Crystal record: Mg3Hg5S8 (R3m)

This crystal was built from Mg3Cd5S8 (R3m; itself made from CdS by substitution) by replacing Cd by Hg.

Method
r2SCAN: meta-GGA DFT (VASP), gave the structure
HSE06: hybrid DFT (VASP), at the r2SCAN geometry
PBEsol: plane-wave DFT (VASP), relaxed for itself

Computing times, on virtual CPUs of a shared Intel Xeon server
Method | k-points | One run
r2SCAN (VASP) | 8×8×8 | 17 min on 16 CPUs
PBEsol (VASP) | 8×8×8 | 3.2 min on 16 CPUs
HSE06 (VASP) | 4×4×4 | 40 min on 16 CPUs
One run is the wall time to compute the 16-atom cell from scratch, at fixed geometry with those k-points, plus any analysis of its bands, orbitals and charges, which differs between methods.

Spin-orbit coupling is left out of the properties listed below, though the crystal holds Hg. The formation energy's elemental references include the S8 molecule.

Structure
data_Mg3Hg5S8
_symmetry_space_group_name_H-M 'R3m'
_symmetry_Int_Tables_number 160
_cell_length_a 4.13
_cell_length_b 4.13
_cell_length_c 80.433
_cell_angle_alpha 90
_cell_angle_beta 90
_cell_angle_gamma 120
loop_
_atom_site_label
_atom_site_fract_x
_atom_site_fract_y
_atom_site_fract_z
Mg1 0 0 0.2499
Mg2 0 0 0.501
Mg3 0 0 0.3755
S1 0 0 0.9686
S2 0 0 0.5917
S3 0 0 0.2195
S4 0 0 0.8428
S5 0 0 0.4706
S6 0 0 0.0941
S7 0 0 0.7173
S8 0 0 0.3451
Hg1 0 0 0.0004
Hg2 0 0 0.6237
Hg3 0 0 0.8747
Hg4 0 0 0.1259
Hg5 0 0 0.7492

Properties
Band gap (eV): r2SCAN gives 0.66, HSE06 gives 1.26, PBEsol gives 0.28
Formation energy (eV/atom): r2SCAN gives −0.732, PBEsol gives −0.632
Volume per atom (Å³): r2SCAN gives 24.76, PBEsol gives 24.35
Harmonic-mean electron mass (m_e): r2SCAN gives 0.101
Harmonic-mean hole mass (m_e): r2SCAN gives 0.38

In r2SCAN the gap is direct; the valence edge is mainly S p; the conduction edge is mainly Hg s and S s.

Stability
At 0 K, the machine-learned potential MACE-MPA-0 finds no imaginary vibration in a supercell of 64 atoms.